Relaxed structures: Zr2AlC

Films of Zr2AlC with (11-20) faces were cut to different thicknesses. Each has the bulk's composition, and bare surfaces. Indices refer to the conventional cell of the ordered crystal (P63/mmc). The in-plane lattice was held at the bulk's, and all atoms relaxed.

Zr2AlC (P63/mmc), relaxed in PBEsol:
{"group": "P6_3/mmc", "cell": {"a": 3.289, "c": 14.518}, "sites": [["Al", "2d", "1/3", "2/3", 0.75], ["C", "2a", 0, 0, 0], ["Zr", "4f", "1/3", "2/3", 0.0864]]}

The (11-20) surface of Zr2AlC (P63/mmc), 4.9 Å film, relaxed in PBEsol:
24
Lattice="14.5196 0 0 0 5.6972 0 0 0 16.2893" pbc="T T F"
Zr 8.45 1.048 6.578
Zr 13.33 1.048 6.578
C 0 2.849 6.642
C 7.26 2.849 6.642
Zr 1.19 4.649 6.578
Zr 6.07 4.649 6.578
Al 3.63 0.617 6.796
Al 10.89 5.081 6.796
C 0 0 8.145
C 7.26 0 8.145
Zr 1.313 1.908 8.145
Zr 5.946 1.908 8.145
Al 10.89 1.886 8.145
Al 3.63 3.811 8.145
Zr 8.573 3.789 8.145
Zr 13.206 3.789 8.145
Al 3.63 0.617 9.493
Al 10.89 5.081 9.493
C 0 2.849 9.648
C 7.26 2.849 9.648
Zr 8.45 1.048 9.711
Zr 13.33 1.048 9.711
Zr 1.19 4.649 9.711
Zr 6.07 4.649 9.711

The (11-20) surface of Zr2AlC (P63/mmc), 4.9 Å film, relaxed in r2SCAN:
24
Lattice="14.5937 0 0 0 5.7474 0 0 0 16.2893" pbc="T T F"
Zr 8.49 1.069 6.559
Zr 13.4 1.069 6.559
C 0 2.874 6.634
C 7.297 2.874 6.634
Zr 1.194 4.678 6.559
Zr 6.103 4.678 6.559
Al 3.648 0.581 6.797
Al 10.945 5.167 6.797
C 0 0 8.145
C 7.297 0 8.145
Zr 1.329 1.929 8.145
Zr 5.968 1.929 8.145
Al 10.945 1.875 8.145
Zr 8.626 3.819 8.145
Zr 13.265 3.819 8.145
Al 3.648 3.872 8.145
Al 3.648 0.581 9.493
Al 10.945 5.167 9.493
Zr 8.49 1.069 9.731
Zr 13.4 1.069 9.731
C 0 2.874 9.655
C 7.297 2.874 9.655
Zr 1.194 4.678 9.731
Zr 6.103 4.678 9.731

The (11-20) surface of Zr2AlC (P63/mmc), 6.6 Å film, relaxed in PBEsol:
32
Lattice="14.5196 0 0 0 5.6972 0 0 0 17.9339" pbc="T T F"
Zr 8.447 1.079 6.537
Zr 13.332 1.079 6.537
Zr 1.188 4.618 6.537
Zr 6.072 4.618 6.537
C 0 2.849 6.651
C 7.26 2.849 6.651
Al 3.63 0.466 7.267
Al 10.89 5.231 7.267
Al 10.89 2.075 7.937
Al 3.63 3.622 7.937
C 0 0 8.053
C 7.26 0 8.053
Zr 1.288 1.913 8.207
Zr 5.972 1.913 8.207
Zr 8.548 3.784 8.207
Zr 13.232 3.784 8.207
Zr 8.548 0.936 9.727
Zr 13.232 0.936 9.727
Zr 1.288 4.761 9.727
Zr 5.972 4.761 9.727
C 0 2.849 9.881
C 7.26 2.849 9.881
Al 3.63 0.774 9.997
Al 10.89 4.924 9.997
Al 10.89 2.382 10.667
Al 3.63 3.315 10.667
C 0 0 11.283
C 7.26 0 11.283
Zr 1.188 1.769 11.397
Zr 6.072 1.769 11.397
Zr 8.447 3.928 11.397
Zr 13.332 3.928 11.397

The (11-20) surface of Zr2AlC (P63/mmc), 6.6 Å film, relaxed in r2SCAN:
32
Lattice="14.5937 0 0 0 5.7474 0 0 0 17.9339" pbc="T T F"
Zr 8.497 1.106 6.515
Zr 13.393 1.106 6.515
Zr 1.2 4.642 6.515
Zr 6.097 4.642 6.515
C 0 2.874 6.642
C 7.297 2.874 6.642
Al 3.648 0.452 7.249
Al 10.945 5.295 7.249
C 0 0 8.03
C 7.297 0 8.03
Al 10.945 2.077 7.959
Al 3.648 3.671 7.959
Zr 1.305 1.932 8.2
Zr 5.992 1.932 8.2
Zr 8.602 3.815 8.2
Zr 13.289 3.815 8.2
Zr 8.602 0.942 9.734
Zr 13.289 0.942 9.734
Zr 1.305 4.806 9.734
Zr 5.992 4.806 9.734
C 0 2.874 9.904
C 7.297 2.874 9.904
Al 3.648 0.797 9.974
Al 10.945 4.95 9.974
Al 10.945 2.422 10.684
Al 3.648 3.326 10.684
C 0 0 11.292
C 7.297 0 11.292
Zr 1.2 1.768 11.419
Zr 6.097 1.768 11.419
Zr 8.497 3.98 11.419
Zr 13.393 3.98 11.419

The (11-20) surface of Zr2AlC (P63/mmc), 8.2 Å film, relaxed in PBEsol:
40
Lattice="14.5196 0 0 0 5.6972 0 0 0 19.5786" pbc="T T F"
Zr 8.465 1.071 6.56
Zr 13.315 1.071 6.56
C 0 2.849 6.629
C 7.26 2.849 6.629
Zr 1.205 4.626 6.56
Zr 6.055 4.626 6.56
Al 3.63 0.411 7.283
Al 10.89 5.286 7.283
C 0 0 8.083
C 7.26 0 8.083
Zr 1.261 1.896 8.159
Zr 5.999 1.896 8.159
Al 10.89 2.076 8.167
Al 3.63 3.621 8.167
Zr 8.521 3.801 8.159
Zr 13.258 3.801 8.159
Zr 8.571 0.912 9.789
Zr 13.209 0.912 9.789
Al 3.63 1.233 9.789
C 0 2.849 9.789
C 7.26 2.849 9.789
Al 10.89 4.464 9.789
Zr 1.311 4.785 9.789
Zr 5.949 4.785 9.789
Zr 1.261 1.896 11.419
Zr 5.999 1.896 11.419
Al 10.89 2.076 11.411
Al 3.63 3.621 11.411
Zr 8.521 3.801 11.419
Zr 13.258 3.801 11.419
C 0 0 11.496
C 7.26 0 11.496
Al 3.63 0.411 12.296
Al 10.89 5.286 12.296
C 0 2.849 12.949
C 7.26 2.849 12.949
Zr 8.465 1.071 13.018
Zr 13.315 1.071 13.018
Zr 1.205 4.626 13.018
Zr 6.055 4.626 13.018

The (11-20) surface of Zr2AlC (P63/mmc), 8.2 Å film, relaxed in r2SCAN:
40
Lattice="14.5937 0 0 0 5.7474 0 0 0 19.5786" pbc="T T F"
Zr 8.51 1.096 6.521
Zr 13.38 1.096 6.521
Zr 1.213 4.651 6.521
Zr 6.084 4.651 6.521
C 0 2.874 6.611
C 7.297 2.874 6.611
Al 3.648 0.369 7.311
Al 10.945 5.378 7.311
C 0 0 8.048
C 7.297 0 8.048
Zr 1.267 1.908 8.152
Zr 6.03 1.908 8.152
Al 10.945 2.111 8.178
Al 3.648 3.637 8.178
Zr 8.564 3.839 8.152
Zr 13.326 3.839 8.152
Zr 8.633 0.913 9.789
Zr 13.257 0.913 9.789
Al 3.648 1.271 9.789
C 0 2.874 9.789
C 7.297 2.874 9.789
Al 10.945 4.476 9.789
Zr 1.337 4.834 9.789
Zr 5.96 4.834 9.789
Zr 1.267 1.908 11.426
Zr 6.03 1.908 11.426
Al 10.945 2.111 11.4
Al 3.648 3.637 11.4
Zr 8.564 3.839 11.426
Zr 13.326 3.839 11.426
C 0 0 11.53
C 7.297 0 11.53
Al 3.648 0.369 12.267
Al 10.945 5.378 12.267
C 0 2.874 12.968
C 7.297 2.874 12.968
Zr 8.51 1.096 13.058
Zr 13.38 1.096 13.058
Zr 1.213 4.651 13.058
Zr 6.084 4.651 13.058
